Relaxed structures: La5Sn3

One point defect at a time was put into La5Sn3: Sn vacancy; La vacancy (15-fold site); H interstitial. The perfect cell has 32 atoms. Its lattice was held, and the atoms relaxed.

A neutral Sn vacancy in La5Sn3 (P63/mcm), 32-atom cell, relaxed in r2SCAN:
{"group": "Amm2", "cell": {"a": 14.153, "b": 16.487, "c": 9.519}, "sites": [["La", "2a", 0, 0, 0.2473], ["La", "2b", 0.5, 0, 0.2451], ["La", "4c", 0.2403, 0, 0.7565], ["La", "4d", 0, 0.1227, 0.8778], ["La", "4e", 0.5, 0.1224, 0.875], ["La", "8f", 0.1278, 0.1683, 0.4992], ["La", "8f", 0.2525, 0.1212, 0.1221], ["La", "8f", 0.3725, 0.1696, 0.5008], ["Sn", "2a", 0, 0, 0.6079], ["Sn", "4c", 0.254, 0, 0.3949], ["Sn", "4d", 0, 0.1959, 0.1968], ["Sn", "4e", 0.5, 0.1946, 0.1933], ["Sn", "8f", 0.2515, 0.1957, 0.8034]]}

A neutral Sn vacancy in La5Sn3 (P63/mcm), 32-atom cell, relaxed in PBEsol:
{"group": "Amm2", "cell": {"a": 13.61, "b": 16.346, "c": 9.438}, "sites": [["La", "2a", 0, 0, 0.2479], ["La", "2b", 0.5, 0, 0.2245], ["La", "4c", 0.2444, 0, 0.7553], ["La", "4d", 0, 0.1227, 0.8774], ["La", "4e", 0.5, 0.1228, 0.8757], ["La", "8f", 0.1262, 0.1706, 0.5029], ["La", "8f", 0.255, 0.1249, 0.1253], ["La", "8f", 0.3872, 0.1577, 0.4988], ["Sn", "2a", 0, 0, 0.606], ["Sn", "4c", 0.2476, 0, 0.3933], ["Sn", "4d", 0, 0.1954, 0.1996], ["Sn", "4e", 0.5, 0.1961, 0.1903], ["Sn", "8f", 0.2597, 0.1967, 0.8053]]}

A neutral La vacancy (15-fold site) in La5Sn3 (P63/mcm), 32-atom cell, relaxed in r2SCAN:
{"group": "Amm2", "cell": {"a": 14.153, "b": 16.487, "c": 9.519}, "sites": [["La", "2a", 0, 0, 0.2463], ["La", "4c", 0.2482, 0, 0.7499], ["La", "4d", 0, 0.1207, 0.8767], ["La", "4e", 0.5, 0.1284, 0.8849], ["La", "8f", 0.1246, 0.1728, 0.5017], ["La", "8f", 0.2529, 0.1248, 0.1263], ["La", "8f", 0.3813, 0.1514, 0.4867], ["Sn", "2a", 0, 0, 0.6051], ["Sn", "2b", 0.5, 0, 0.6356], ["Sn", "4c", 0.2326, 0, 0.3924], ["Sn", "4d", 0, 0.1956, 0.1988], ["Sn", "4e", 0.5, 0.2039, 0.1918], ["Sn", "8f", 0.2564, 0.1956, 0.8045]]}

A neutral La vacancy (15-fold site) in La5Sn3 (P63/mcm), 32-atom cell, relaxed in PBEsol:
{"group": "Amm2", "cell": {"a": 13.61, "b": 16.346, "c": 9.438}, "sites": [["La", "2a", 0, 0, 0.2406], ["La", "4c", 0.2507, 0, 0.749], ["La", "4d", 0, 0.1214, 0.8716], ["La", "4e", 0.5, 0.1257, 0.8974], ["La", "8f", 0.1258, 0.1755, 0.5018], ["La", "8f", 0.2533, 0.1257, 0.1261], ["La", "8f", 0.3858, 0.1474, 0.4845], ["Sn", "2a", 0, 0, 0.5977], ["Sn", "2b", 0.5, 0, 0.6479], ["Sn", "4c", 0.2281, 0, 0.3924], ["Sn", "4d", 0, 0.1945, 0.1982], ["Sn", "4e", 0.5, 0.2113, 0.1953], ["Sn", "8f", 0.2638, 0.1965, 0.8022]]}

A neutral H interstitial in La5Sn3 (P63/mcm), 32-atom cell, relaxed in r2SCAN:
{"group": "P-31m", "cell": {"a": 9.519, "c": 14.153}, "sites": [["H", "1b", 0, 0, 0.5], ["La", "2c", "1/3", "2/3", 0], ["La", "2d", "1/3", "2/3", 0.5], ["La", "4h", "1/3", "2/3", 0.2509], ["La", "6k", 0, 0.2438, 0.8744], ["La", "6k", 0, 0.2449, 0.3752], ["Sn", "6k", 0, 0.3912, 0.6247], ["Sn", "6k", 0, 0.3927, 0.126]]}

A neutral H interstitial in La5Sn3 (P63/mcm), 32-atom cell, relaxed in PBEsol:
{"group": "P-31m", "cell": {"a": 9.438, "c": 13.61}, "sites": [["H", "1b", 0, 0, 0.5], ["La", "2c", "1/3", "2/3", 0], ["La", "2d", "1/3", "2/3", 0.5], ["La", "4h", "1/3", "2/3", 0.251], ["La", "6k", 0, 0.2454, 0.3762], ["La", "6k", 0, 0.2465, 0.8746], ["Sn", "6k", 0, 0.3911, 0.625], ["Sn", "6k", 0, 0.3918, 0.1258]]}
